Crystal record: CoPdGa (Pnma)

The starting structure is that of Pd2Al (Pnma), with the Pd on one of its sites replaced by Co, and Al replaced by Ga.

Method
VASP relaxed the atoms and the lattice in PBE, with PBE PAW potentials (Co, Ga_d, Pd), a 520 eV cutoff, Gaussian smearing of 0.1 eV and 7×5×2 k-points along the computed cell's own vectors. The spins are collinear and spin–orbit coupling is left out, so no moment has an orbital part. An atom's moment is the part within a sphere round it, so the atoms' moments needn't add up to the cell's. In a test, such moments on V to Ni lay typically 0.2 to 0.4 μB from measured ordered moments. In a test, a search of spin orders like the one below ended with antiparallel spins for three in four known antiferromagnets, and with parallel ones for seven in eight ferromagnets.

Computing times, on virtual CPUs of a shared server
Method | k-points | Work | Runs | Total CPU time
PBE (VASP) | 7×5×2 | 1 cell of 24 atoms, relaxed | 8 | 7 h
A total includes any relaxation, mostly from another method's geometry, and further runs for band edges, spin states, other properties or references, whose cells and meshes can differ.

The PBE formation energy is against the pure elements, each relaxed by the same method, and has no fitted corrections. In a test on known compounds, such values lay typically 0.05 eV per atom from measured enthalpies, and over 0.18 in one case of ten. It doesn't show whether the crystal is stable against other compounds.

Structure
The crystal is orthorhombic (Pnma). Its 24-atom cell in fractional coordinates:
a, b, c = 4.009, 5.393, 14.981 Å; α, β, γ = 90°, 90°, 90°
Co 0.25 0.6673 0.5333
Co 0.75 0.3327 0.9667
Co 0.25 0.1673 0.7167
Co 0.75 0.8327 0.7833
Co 0.25 0.6673 0.0333
Co 0.75 0.3327 0.4667
Co 0.25 0.1673 0.2167
Co 0.75 0.8327 0.2833
Ga 0.25 0.2145 0.5506
Ga 0.75 0.7855 0.9494
Ga 0.25 0.7145 0.6994
Ga 0.75 0.2855 0.8006
Ga 0.25 0.2145 0.0506
Ga 0.75 0.7855 0.4494
Ga 0.25 0.7145 0.1994
Ga 0.75 0.2855 0.3006
Pd 0.25 0.5356 0.8604
Pd 0.75 0.4644 0.6396
Pd 0.25 0.0356 0.8896
Pd 0.75 0.9644 0.6104
Pd 0.25 0.5356 0.3604
Pd 0.75 0.4644 0.1396
Pd 0.25 0.0356 0.3896
Pd 0.75 0.9644 0.1104

Spin moments in μB, in the same order of atoms:
PBE: 0.85 −1.00 0.85 1.00 −0.85 1.00 −0.85 −1.00 −0.04 0.02 −0.04 −0.02 0.04 −0.02 0.04 0.02 −0.02 0.04 0.02 0.04 0.02 −0.04 −0.02 −0.04

Results
Net spin moment of the 24-atom cell: PBE gives 0.00 μB
Formation energy: PBE gives −0.261 eV/atom
Volume: PBE gives 13.49 Å³ per atom

In PBE the state given has antiparallel spins that cancel, and no gap or one of under 0.1 eV. Its spins started with sizes of 2.5 μB on Co. The cell was doubled to hold this order. The crystal was first relaxed from a start with parallel spins, and two other patterns of signs were then tried at that geometry. The lower lay 1 meV per atom of Co below the first state, so it was relaxed in its turn and is the one given. The first had parallel spins, with a net moment of 6.87 μB for this cell. So small a difference leaves the true order open. The relaxation kept the symmetry of the atoms and their starting spins. Any distortions of under 0.02 Å were then averaged out.